Relaxed structures: NiAl

Films of NiAl were cut with (001) or (110) faces. Each has the bulk's composition, and bare surfaces. The in-plane lattice was held at the bulk's, and all atoms relaxed.

The (001) surface of NiAl (P213), 11.6 Å film, relaxed in PBE (VASP):
20
Lattice="4.6258 0 0 0 4.6258 0 0 0 23.2146" pbc="T T F"
Al 3.037 1.704 6.628
Ni 3.931 4.014 6.709
Al 1.592 3.91 7.339
Ni 0.69 1.612 7.464
Ni 2.978 0.663 8.853
Al 3.935 3.008 8.902
Al 0.717 0.684 9.722
Ni 1.66 2.963 9.749
Ni 3.954 3.924 11.15
Al 3.024 1.566 11.187
Al 1.602 3.879 12.027
Ni 0.672 1.611 12.065
Ni 2.966 0.65 13.466
Al 3.909 2.997 13.493
Al 0.691 0.695 14.312
Ni 1.647 2.975 14.361
Ni 3.936 3.925 15.751
Al 3.034 1.597 15.876
Ni 0.694 1.701 16.506
Al 1.589 4.017 16.587

The (110) surface of NiAl (P213), 9.8 Å film, relaxed in PBE (VASP):
24
Lattice="4.6258 0 0 0 6.5419 0 0 0 22.4125" pbc="T T F"
Al 2.97 5.013 6.594
Al 3.951 1.062 7.157
Ni 0.646 5.572 7.219
Ni 1.647 1.543 7.804
Ni 3.979 3.306 8.026
Al 1.608 3.826 8.68
Ni 2.966 5.879 8.835
Al 0.711 0 9.409
Al 3.032 1.668 9.754
Ni 0.68 2.313 10.414
Al 3.925 4.29 10.376
Ni 1.639 4.88 11.04
Ni 3.952 0.027 11.372
Al 1.612 0.617 12.036
Ni 2.993 2.594 11.999
Al 0.719 3.238 12.659
Al 3.024 4.907 13.004
Ni 0.654 5.569 13.578
Al 3.921 1.081 13.732
Ni 1.666 1.601 14.387
Ni 3.96 3.363 14.609
Ni 2.959 5.877 15.193
Al 1.639 3.845 15.255
Al 0.658 6.436 15.818
